Relaxed structures: KLaZr2O6

In KLaZr2O6 at 4.5 GPa, every La atom was replaced by Sc or Bi. Each began in the structure of KLaZr2O6, and the atoms and the lattice relaxed at 4.5 GPa within its symmetry.

KScZr2O6 (I-42m), at 4.5 GPa, relaxed in LDA:
{"group": "I-42m", "cell": {"a": 5.425, "c": 8.193}, "sites": [["K", "2b", 0, 0, 0.5], ["O", "4c", 0, 0.5, 0], ["O", "8i", 0.1669, 0.1669, 0.7983], ["Sc", "2a", 0, 0, 0], ["Zr", "4d", 0, 0.5, 0.25]]}

KBiZr2O6 (I-42m), at 4.5 GPa, relaxed in LDA:
{"group": "I-42m", "cell": {"a": 5.585, "c": 8.28}, "sites": [["Bi", "2a", 0, 0, 0], ["K", "2b", 0, 0, 0.5], ["O", "4c", 0, 0.5, 0], ["O", "8i", 0.1822, 0.1822, 0.7771], ["Zr", "4d", 0, 0.5, 0.25]]}
